Relaxed structures: Mg2ZnO3

Biaxial strain was applied to Mg2ZnO3 in the (0001) plane. Positive strain is tensile. Indices refer to the conventional cell of the ordered crystal (P-3m1). On the cubic axes of the simpler crystal in which Mg and Zn aren't told apart, (0001) is of the type {111}. The atoms and the rest of the lattice relaxed, so that the only stress is the imposed one.

Mg2ZnO3 (P-3m1), relaxed in LDA (VASP):
{"group": "P-3m1", "cell": {"a": 2.963, "c": 7.223}, "sites": [["Mg", "2d", "1/3", "2/3", 0.834], ["O", "1a", 0, 0, 0], ["O", "2d", "1/3", "2/3", 0.3283], ["Zn", "1b", 0, 0, 0.5]]}

Mg2ZnO3 (P-3m1), -1.2% biaxial strain in the (0001) plane, relaxed in LDA (VASP):
{"group": "P-3m1", "cell": {"a": 2.927, "c": 7.271}, "sites": [["Mg", "2d", "1/3", "2/3", 0.8343], ["O", "1a", 0, 0, 0], ["O", "2d", "1/3", "2/3", 0.3277], ["Zn", "1b", 0, 0, 0.5]]}

Mg2ZnO3 (P-3m1), +1.2% biaxial strain in the (0001) plane, relaxed in LDA (VASP):
{"group": "P-3m1", "cell": {"a": 2.998, "c": 7.174}, "sites": [["Mg", "2d", "1/3", "2/3", 0.8336], ["O", "1a", 0, 0, 0], ["O", "2d", "1/3", "2/3", 0.3288], ["Zn", "1b", 0, 0, 0.5]]}

Mg2ZnO3 (P-3m1), +2.4% biaxial strain in the (0001) plane, relaxed in LDA (VASP):
{"group": "P-3m1", "cell": {"a": 3.034, "c": 7.125}, "sites": [["Mg", "2d", "1/3", "2/3", 0.8333], ["O", "1a", 0, 0, 0], ["O", "2d", "1/3", "2/3", 0.3293], ["Zn", "1b", 0, 0, 0.5]]}

Mg2ZnO3 (P-3m1), +2.4% biaxial strain in the (0001) plane, other dimensions held, relaxed in LDA (VASP):
{"group": "P-3m1", "cell": {"a": 3.034, "c": 7.223}, "sites": [["Mg", "2d", "1/3", "2/3", 0.8333], ["O", "1a", 0, 0, 0], ["O", "2d", "1/3", "2/3", 0.3293], ["Zn", "1b", 0, 0, 0.5]]}
